Crystal record: HgGeSe (C2/m)

The starting structure is a calculated one from the Alexandria database (agm001002556).

Method
Structure relaxed by PBEsol in the program GPAW.

Computing times, on virtual CPUs of a shared Intel Xeon server
Method | k-points | One run
PBEsol (GPAW) | 7×7×7 | 3.5 min on 6 CPUs
TM (VASP) | 7×7×7 | not given
HSE06 (VASP) | 4×4×4 | not given
One run is the wall time to compute the 6-atom cell from scratch, at fixed geometry with those k-points, plus any analysis of its bands, orbitals and charges, which differs between methods.

A machine-learned potential finds that this structure, once disturbed, distorts and gains at least 29 meV per atom. The relaxed crystal lies within 0.1 Å of the higher symmetry Cmcm. In a test of crystals so near a higher symmetry, about one in twenty had stopped over 1 meV per atom short of its minimum.

Structure
The crystal is monoclinic, C2/m (No. 12), with a = 20.065 Å, b = 3.853 Å, c = 4.015 Å, β = 90.0°. Its sites are Ge 4i (0.3178, 0, 0.253); Se 4i (0.1902, 0, 0.250); Hg 4i (0.0562, 0, 0.750).

Properties
Property | PBEsol
Formation energy (eV/atom) | −0.078
Volume per atom (Å³) | 25.87

It has no band gap in PBEsol. r2SCAN in the program VASP has no result, as its relaxation didn't settle in 14 steps. The machine-learned potential MACE-MPA-0 has no result, as it relaxes the parent to another structure.